Relaxed structures: Nb6AsP5

A uniaxial stress strained Nb6AsP5 along [001]. Positive strain is tensile. Indices refer to the conventional cell of the ordered crystal (Cm). On the tetragonal axes of the simpler crystal in which P and As aren't told apart, [001] is of the type <100>. The atoms and the rest of the lattice relaxed, so that the only stress is the imposed one.

Nb6AsP5 (Cm), -1% uniaxial strain along [001], relaxed in PBE (GPAW):
{"group": "Cm", "cell": {"a": 11.99, "b": 3.383, "c": 9.975, "beta": 106.07}, "sites": [["As", "2a", 0.4162, 0.5, 0.6393], ["Nb", "2a", 0.0004, 0.5, 0.1662], ["Nb", "2a", 0.0018, 0.5, 0.4949], ["Nb", "2a", 0.0021, 0.5, 0.8405], ["Nb", "2a", 0.2442, 0, 0.5814], ["Nb", "2a", 0.2503, 0, 0.9169], ["Nb", "2a", 0.2518, 0, 0.2503], ["P", "2a", 0.1652, 0.5, 0.7229], ["P", "2a", 0.1681, 0.5, 0.387], ["P", "2a", 0.1694, 0.5, 0.0577], ["P", "2a", 0.4168, 0.5, 0.9739], ["P", "2a", 0.4179, 0.5, 0.304]]}

Nb6AsP5 (Cm), +1% uniaxial strain along [001], relaxed in PBE (GPAW):
{"group": "Cm", "cell": {"a": 11.946, "b": 3.357, "c": 10.176, "beta": 106.48}, "sites": [["As", "2a", 0.4172, 0.5, 0.6396], ["Nb", "2a", 0.0004, 0.5, 0.1662], ["Nb", "2a", 0.0017, 0.5, 0.4946], ["Nb", "2a", 0.0022, 0.5, 0.8407], ["Nb", "2a", 0.2436, 0, 0.5812], ["Nb", "2a", 0.2497, 0, 0.9168], ["Nb", "2a", 0.2511, 0, 0.25], ["P", "2a", 0.1651, 0.5, 0.7228], ["P", "2a", 0.1679, 0.5, 0.387], ["P", "2a", 0.1692, 0.5, 0.0576], ["P", "2a", 0.4175, 0.5, 0.9742], ["P", "2a", 0.4186, 0.5, 0.304]]}

Nb6AsP5 (Cm), +2% uniaxial strain along [001], relaxed in PBE (GPAW):
{"group": "Cm", "cell": {"a": 11.917, "b": 3.347, "c": 10.277, "beta": 106.69}, "sites": [["As", "2a", 0.4177, 0.5, 0.6398], ["Nb", "2a", 0.0005, 0.5, 0.1662], ["Nb", "2a", 0.0018, 0.5, 0.4946], ["Nb", "2a", 0.0023, 0.5, 0.8408], ["Nb", "2a", 0.2432, 0, 0.5812], ["Nb", "2a", 0.2493, 0, 0.9167], ["Nb", "2a", 0.2507, 0, 0.2498], ["P", "2a", 0.165, 0.5, 0.7228], ["P", "2a", 0.1679, 0.5, 0.387], ["P", "2a", 0.1692, 0.5, 0.0576], ["P", "2a", 0.4178, 0.5, 0.9743], ["P", "2a", 0.4189, 0.5, 0.304]]}

Nb6AsP5 (Cm), +2% uniaxial strain along [001], other dimensions held, relaxed in PBE (GPAW):
{"group": "Cm", "cell": {"a": 11.99, "b": 3.369, "c": 10.277, "beta": 106.57}, "sites": [["As", "2a", 0.4174, 0.5, 0.6397], ["Nb", "2a", 0.0004, 0.5, 0.1662], ["Nb", "2a", 0.0018, 0.5, 0.4945], ["Nb", "2a", 0.0023, 0.5, 0.8408], ["Nb", "2a", 0.2434, 0, 0.5812], ["Nb", "2a", 0.2495, 0, 0.9168], ["Nb", "2a", 0.251, 0, 0.2499], ["P", "2a", 0.165, 0.5, 0.7228], ["P", "2a", 0.1678, 0.5, 0.387], ["P", "2a", 0.1691, 0.5, 0.0576], ["P", "2a", 0.4177, 0.5, 0.9743], ["P", "2a", 0.4187, 0.5, 0.3041]]}
